Crystal record: Hf3ZrMn8 (P3m1)

This crystal was modelled from ZrMn2 (P63/mmc) by replacing 75% of the Zr by Hf in an ordered pattern.

How was it computed?
Structure relaxed by PBEsol in the program Quantum ESPRESSO. Also run on that structure: PBE (VASP). Relaxed separately: the machine-learned potential SevenNet-0.

Computing times, on virtual CPUs of a shared server
Method | k-points | One run
PBEsol (Quantum ESPRESSO) | 7×7×4 | 5.2 min on 16 CPUs
PBE (VASP) | 7×7×4 | not given
SevenNet-0 | n/a | under 1 s on 1 CPU
One run is the wall time to compute the 12-atom cell from scratch, at fixed geometry with those k-points, plus any analysis of its bands, orbitals and charges, which differs between methods.

The density of states is a broadened average over interpolated bands, and can be 20% or more from the value at the Fermi level itself. The formation energy's elemental references include antiferromagnetic fcc Mn. The spins were started parallel, and another order may lie lower.

What does the calculation predict?
Property | PBEsol | SevenNet-0 | PBE
Formation energy (eV/atom) | −0.286 | −0.256 | n/a
Spin moment per atom (μB) | 0.26 | n/a | 0.34
Volume per atom (Å³) | 13.58 | 14.21 | n/a
Bulk modulus (GPa) | n/a | 173 | n/a
Density of states within 0.4 eV of E_F (states/eV per atom) | 1.25 | n/a | 1.22

It has no band gap in PBEsol, and the states at the Fermi level are mainly Mn d.

What is known of its stability?
At 0 K, SevenNet-0 finds no imaginary vibration in a supercell of 48 atoms.

Where are the atoms?
{"space_group": "P3m1 (No. 156)", "abc_angstrom": [4.836, 4.836, 8.046], "angles": [90, 90, 120], "sites": [["Mn", "1a", 0, 0, 0.4996], ["Mn", "1a", 0, 0, 0.9995], ["Mn", "3d", 0.1707, 0.3414, 0.751], ["Mn", "3d", 0.341, 0.1705, 0.2491], ["Hf", "1b", 0.3333, 0.6667, 0.0636], ["Zr", "1c", 0.6667, 0.3333, 0.5634], ["Hf", "1c", 0.6667, 0.3333, 0.9371], ["Hf", "1b", 0.3333, 0.6667, 0.4364]]}